Magnetic moments of Zr10NiSnAs4 (I422)

The starting structure is that of Zr10NiSnSb4 (I422), with Sb replaced by As.

Method
VASP relaxed the atoms and the lattice in PBE, with PBE PAW potentials (Ni_pv, As, Zr_sv, Sn_d), a 520 eV cutoff, Gaussian smearing of 0.1 eV and 5×5×5 k-points along the computed cell's own vectors. The spins are collinear and spin–orbit coupling is left out, so no moment has an orbital part. An atom's moment is the part within a sphere round it, so the atoms' moments needn't add up to the cell's.

Computing times, on virtual CPUs of a shared server
Method | k-points | Work | Runs | Total CPU time
PBE (VASP) | 5×5×5 | 1 cell of 16 atoms, relaxed | 3 | 68 min
A total includes any relaxation, mostly from another method's geometry, and further runs for band edges, spin states, other properties or references, whose cells and meshes can differ.

The PBE formation energy is against the pure elements, each relaxed by the same method, and has no fitted corrections. In a test on known compounds, such values lay typically 0.05 eV per atom from measured enthalpies, and over 0.18 in one case of ten. It doesn't show whether the crystal is stable against other compounds.

Structure
The crystal is tetragonal, I422 (No. 97), with a = 10.762 Å, c = 5.455 Å. These and the sites are of the conventional cell, and the computed one has 16 atoms.

Element | Site | Position | Spin moment in PBE (μB)
Ni | 2b | 0, 0, 1/2 | 0.00
As | 8j | 0.1612, 0.3388, 1/4 | 0.00
Zr | 16k | 0.2194, 0.0799, 0.2584 | 0.00
Zr | 4c | 0, 1/2, 0 | 0.00
Sn | 2a | 0, 0, 0 | 0.00

Results
Net spin moment of the 16-atom cell: PBE gives 0.00 μB
Formation energy: PBE gives −0.759 eV/atom
Volume: PBE gives 19.74 Å³ per atom

In PBE the state given has no atom with a moment of 0.1 μB or more, and no gap or one of under 0.1 eV. Its spins started with sizes of 1.5 μB on Ni. The crystal was relaxed from a start with parallel spins. No antiparallel start was tried, and one might keep its moments. The relaxation kept the symmetry of the atoms and their starting spins. Any distortions of under 0.02 Å were then averaged out.